Relaxed structures: VSe

Shear strain was applied to VSe between [010] and [001]. The strain is the decrease of the right angle between them, in hundredths of a radian. Only the atoms relaxed in the strained cells.

VSe (Cmcm), +0.75% shear strain between [010] and [001], spin-polarized, relaxed in PBEsol (GPAW):
{"group": "C2/m", "cell": {"a": 5.972, "b": 3.785, "c": 5.941, "beta": 90.43}, "sites": [["Se", "4i", 0.1517, 0.5, 0.25], ["V", "2a", 0, 0, 0], ["V", "2c", 0, 0, 0.5]]}

VSe (Cmcm), +1.5% shear strain between [010] and [001], spin-polarized, relaxed in PBEsol (GPAW):
{"group": "C2/m", "cell": {"a": 5.972, "b": 3.785, "c": 5.941, "beta": 90.86}, "sites": [["Se", "4i", 0.1517, 0.5, 0.2499], ["V", "2a", 0, 0, 0], ["V", "2c", 0, 0, 0.5]]}

VSe (Cmcm), +2.25% shear strain between [010] and [001], spin-polarized, relaxed in PBEsol (GPAW):
{"group": "C2/m", "cell": {"a": 5.972, "b": 3.785, "c": 5.941, "beta": 91.29}, "sites": [["Se", "4i", 0.1516, 0.5, 0.2499], ["V", "2a", 0, 0, 0], ["V", "2c", 0, 0, 0.5]]}
